Orthorhombic Pb2MgS3 from first principles

This crystal was derived from Pb2SnS3 (Amm2; itself made from PbS by substitution) by replacing Sn by Mg.

We optimised the atoms and lattice with plane-wave r2SCAN in VASP, keeping the symmetry. We then ran the hybrid HSE06 (VASP) on the result. For comparison we relaxed it with PBEsol (GPAW).

Computing times, on virtual CPUs of a shared AMD EPYC server
Method | k-points | One run
r2SCAN (VASP) | 2×7×7 | not given
PBEsol (GPAW) | 2×7×7 | 3.5 min on 8 CPUs
HSE06 (VASP) | 1×4×4 | not given
One run is the wall time to compute the 12-atom cell from scratch, at fixed geometry with those k-points, plus any analysis of its bands, orbitals and charges, which differs between methods.

A machine-learned potential finds that this structure, once disturbed, distorts and gains at least 62 meV per atom. Spin-orbit coupling is left out of the properties listed below, though the crystal holds Pb. The formation energy's elemental references include the S8 molecule.

The crystal is orthorhombic (Amm2). Its primitive cell in extended XYZ format, in Å:
12
Lattice="0 0 -12.3242 6.1523 1.972 0 6.1523 -1.972 0" pbc="T T T"
S 4.468 0 -3.73
S 8.282 0 -6.162
S 4.34 0 0
S 7.901 0 -2.039
S 4.468 0 -8.595
S 7.901 0 -10.286
Mg 10.329 0 -1.956
Mg 10.329 0 -10.368
Pb 1.705 0 -4.051
Pb 10.876 0 -6.162
Pb 1.524 0 0
Pb 1.705 0 -8.273

Mg has 5 S at 2.43 to 2.78 Å; Pb has 5 S at 2.59 to 3.14 Å.

Property | r2SCAN | HSE06 | PBEsol
Band gap (eV) | 0.94 | 1.19 | 0.43
Formation energy (eV/atom) | −0.862 | n/a | −0.728
Volume per atom (Å³) | 24.92 | n/a | 23.47
Harmonic-mean electron mass (m_e) | 0.257 | n/a | 0.206
Harmonic-mean hole mass (m_e) | 0.27 | n/a | 0.21

In r2SCAN the gap is indirect; the valence edge is mainly S p and Pb s; the conduction edge is mainly Pb p.

At 0 K, the machine-learned potential SevenNet-0 finds it unstable against strain.